Relaxed structures: In2GaAsSb2

A uniaxial stress strained In2GaAsSb2 along [1-100]. Positive strain is tensile. Indices refer to the conventional cell of the ordered crystal (P3m1). The atoms and the rest of the lattice relaxed, so that the only stress is the imposed one.

In2GaAsSb2 (P3m1), -1% uniaxial strain along [1-100], relaxed in PBE:
{"group": "Cm", "cell": {"a": 7.702, "b": 4.511, "c": 11.024, "beta": 90.25}, "sites": [["As", "2a", 0.1675, 0.5, 0.5837], ["Ga", "2a", 0.4992, 0.5, 0.9997], ["In", "2a", 0.1658, 0.5, 0.3415], ["In", "2a", 0.333, 0, 0.6603], ["Sb", "2a", 0.0011, 0, 0.2432], ["Sb", "2a", 0.3335, 0, 0.9215]]}

In2GaAsSb2 (P3m1), +1% uniaxial strain along [1-100], relaxed in PBE:
{"group": "Cm", "cell": {"a": 7.857, "b": 4.473, "c": 10.992, "beta": 90.23}, "sites": [["As", "2a", 0.3342, 0, 0.5841], ["Ga", "2a", 0.4991, 0.5, 0.9994], ["In", "2a", 0.1664, 0.5, 0.6598], ["In", "2a", 0.3325, 0, 0.341], ["Sb", "2a", 0.001, 0, 0.2438], ["Sb", "2a", 0.1667, 0.5, 0.9219]]}

In2GaAsSb2 (P3m1), +2% uniaxial strain along [1-100], relaxed in PBE:
{"group": "Cm", "cell": {"a": 7.935, "b": 4.46, "c": 10.972, "beta": 90.44}, "sites": [["As", "2a", 0.3348, 0, 0.5843], ["Ga", "2a", 0.4987, 0.5, 0.9992], ["In", "2a", 0.1662, 0.5, 0.6595], ["In", "2a", 0.3319, 0, 0.3407], ["Sb", "2a", 0.0015, 0, 0.2442], ["Sb", "2a", 0.1669, 0.5, 0.9221]]}

In2GaAsSb2 (P3m1), +2% uniaxial strain along [1-100], other dimensions held, relaxed in PBE:
{"group": "Cm", "cell": {"a": 7.935, "b": 4.491, "c": 11.009, "beta": 90.0}, "sites": [["As", "2a", 0.3344, 0, 0.5842], ["Ga", "2a", 0.499, 0.5, 0.9994], ["In", "2a", 0.1661, 0.5, 0.6595], ["In", "2a", 0.3319, 0, 0.3406], ["Sb", "2a", 0.0014, 0, 0.2443], ["Sb", "2a", 0.1671, 0.5, 0.9221]]}
